Computed properties of La3Pt4Ga4 (Immm)

This crystal was modelled from La3Pd4Si4 (Immm) by replacing Si by Ga, then replacing Pd by Pt.

The geometry is from PBEsol (our DFT code, 420 eV cutoff) under symmetry constraints. Single-point runs followed with mBEEF (VASP). Values from the hybrid HSE06 (our DFT code) and the machine-learned potential PET-MAD-S 1.6 follow a separate relaxation.

Computing times, on virtual CPUs of a shared AMD EPYC server
Method | k-points | One run
PBEsol (our DFT code) | 8×8×8 | 2.2 min on 1 CPU
mBEEF (VASP) | 8×8×8 | not given
r2SCAN (our DFT code) | 8×8×8 | 1.8 min on 2 CPUs
HSE06 (our DFT code) | 8×8×8 | 91 s on 16 CPUs
PET-MAD-S 1.6 | n/a | under 1 s on 1 CPU
One run is the wall time to compute the 11-atom cell from scratch, at fixed geometry with those k-points, plus any analysis of its bands, orbitals and charges, which differs between methods.

HSE06 tends to make a metal's bands too wide and its moments too large, so a GGA is often nearer to measurement. mBEEF is a meta-GGA that was fitted to molecules, solids and adsorption together. The density of states is a broadened average over interpolated bands, and can be 20% or more from the value at the Fermi level itself.

Orthorhombic, Immm (No. 71), with a = 4.019 Å, b = 4.333 Å, c = 26.082 Å
Ga 4i (0, 0, 0.4513), 4j (1/2, 0, 0.1949)
Pt 4i (0, 0, 0.2524), 4j (1/2, 0, 0.0982)
La 2a (0, 0, 0), 4j (0, 1/2, 0.1450)

Property | PBEsol | HSE06 | PET-MAD-S 1.6 | mBEEF
Formation energy (eV/atom) | −0.949 | −1.099 | −1.070 | n/a
Volume per atom (Å³) | 20.64 | 21.24 | 21.36 | n/a
Bulk modulus (GPa) | 109 | n/a | 89 | n/a
Density of states within 0.4 eV of E_F (states/eV per atom) | 0.70 | 0.55 | n/a | 0.64
Shear modulus (GPa) | 31 | n/a | 16 | n/a
Debye temperature from elasticity (K) | 207 | n/a | 152 | n/a

It has no band gap in PBEsol, and the states at the Fermi level are mainly La d and Ga p. It has none in HSE06 either.

At 0 K, PBEsol finds no imaginary vibration at the zone centre, though r2SCAN in our DFT code finds almost no stiffness against one strain.